Relaxed structures: Ag2CuAl

A uniaxial stress strained Ag2CuAl along [11-20]. Positive strain is tensile. The atoms and the rest of the lattice relaxed, so that the only stress is the imposed one.

Ag2CuAl (P3m1), -1.6% uniaxial strain along [11-20], relaxed in PBEsol (VASP):
{"group": "Cm", "cell": {"a": 4.936, "b": 2.785, "c": 8.696, "beta": 90.02}, "sites": [["Ag", "2a", 0.1714, 0.5, 0.265], ["Ag", "2a", 0.4995, 0.5, 0.9882], ["Al", "2a", 0.3296, 0, 0.7341], ["Cu", "2a", 0.4995, 0.5, 0.5128]]}

Ag2CuAl (P3m1), -0.8% uniaxial strain along [11-20], relaxed in PBEsol (VASP):
{"group": "Cm", "cell": {"a": 4.919, "b": 2.807, "c": 8.683, "beta": 90.01}, "sites": [["Ag", "2a", 0.1691, 0.5, 0.265], ["Ag", "2a", 0.4998, 0.5, 0.9881], ["Al", "2a", 0.3314, 0, 0.7341], ["Cu", "2a", 0.4997, 0.5, 0.5128]]}

Ag2CuAl (P3m1), +0.8% uniaxial strain along [11-20], relaxed in PBEsol (VASP):
{"group": "Cm", "cell": {"a": 4.884, "b": 2.853, "c": 8.656, "beta": 90.01}, "sites": [["Ag", "2a", 0.3358, 0, 0.265], ["Ag", "2a", 0.4998, 0.5, 0.988], ["Al", "2a", 0.1647, 0.5, 0.7341], ["Cu", "2a", 0.4998, 0.5, 0.5129]]}

Ag2CuAl (P3m1), +1.6% uniaxial strain along [11-20], relaxed in PBEsol (VASP):
{"group": "Cm", "cell": {"a": 4.865, "b": 2.875, "c": 8.64, "beta": 90.01}, "sites": [["Ag", "2a", 0.3383, 0, 0.265], ["Ag", "2a", 0.4996, 0.5, 0.988], ["Al", "2a", 0.1626, 0.5, 0.7341], ["Cu", "2a", 0.4995, 0.5, 0.5129]]}

Ag2CuAl (P3m1), +1.6% uniaxial strain along [11-20], other dimensions held, relaxed in PBEsol (VASP):
{"group": "Cm", "cell": {"a": 4.902, "b": 2.875, "c": 8.67, "beta": 90.0}, "sites": [["Ag", "2a", 0.3366, 0, 0.2652], ["Ag", "2a", 0.4997, 0.5, 0.9879], ["Al", "2a", 0.1641, 0.5, 0.734], ["Cu", "2a", 0.4997, 0.5, 0.513]]}
